Crystal record: K2ThSnS4 (P2/m)

This crystal was modelled from K2ThSnSe4 (P2/m) by replacing Se by S.

The geometry is from r2SCAN (our DFT code, 500 eV cutoff) under symmetry constraints. Single-point runs followed with the hybrid HSE06 (our DFT code). Values from PBEsol (our DFT code) and the machine-learned potential PET-MAD-S 1.6+D3(BJ) follow a separate relaxation.

Computing times, on virtual CPUs of a shared AMD EPYC server
Method | k-points | One run
r2SCAN (our DFT code) | 3×6×3 | 48 s on 1 CPU
PBEsol (our DFT code) | 3×6×3 | 25 s on 1 CPU
r2SCAN+D3(BJ)-ATM (our DFT code) | 3×6×3 | 27 s on 1 CPU
HLE17 (VASP) | 3×6×3 | not given
B1WC (VASP) | 2×3×2 | not given
HSE06 (our DFT code) | 2×3×2 | 47 s on 1 CPU
PET-MAD-S 1.6+D3(BJ) | n/a | 1.6 s on 1 CPU
One run is the wall time to compute the 8-atom cell from scratch, at fixed geometry with those k-points, plus any analysis of its bands, orbitals and charges, which differs between methods.

Spin-orbit coupling is left out of the properties listed below, though the crystal holds Th. The formation energy's elemental references include the S8 molecule.

data_K2ThSnS4
_symmetry_space_group_name_H-M 'P2/m'
_symmetry_Int_Tables_number 10
_cell_length_a 7.361
_cell_length_b 4.219
_cell_length_c 7.629
_cell_angle_alpha 90
_cell_angle_beta 108.13
_cell_angle_gamma 90
loop_
_atom_site_label
_atom_site_fract_x
_atom_site_fract_y
_atom_site_fract_z
K1 0 0 0
K2 0.5 0.5 0
S1 0.2245 0 0.707
S2 0.2471 0.5 0.2923
Sn1 0.5 0 0.5
Th1 0 0.5 0.5

K has 6 S at 3.17 to 3.32 Å; Th has 6 S at 2.76 to 2.84 Å; Sn has 6 S at 2.93 Å.

Property | r2SCAN | HSE06 | PBEsol | PET-MAD-S 1.6+D3(BJ)
Band gap (eV) | 1.66 | 2.01 | 1.29 | n/a
Formation energy (eV/atom) | −1.601 | n/a | −1.412 | −1.675
Volume per atom (Å³) | 28.14 | n/a | 27.25 | 27.44
Mean static permittivity | n/a | n/a | 22.0 | n/a
Bulk modulus (GPa) | n/a | n/a | 40 | 40
Harmonic-mean electron mass (m_e) | 0.931 | n/a | 0.870 | n/a

In r2SCAN the gap is indirect; the valence edge is mainly S p and Sn s; the conduction edge is mainly Th d.

At 0 K, r2SCAN finds a vibration that is very soft or unstable, though PBEsol finds no imaginary vibration at the zone centre.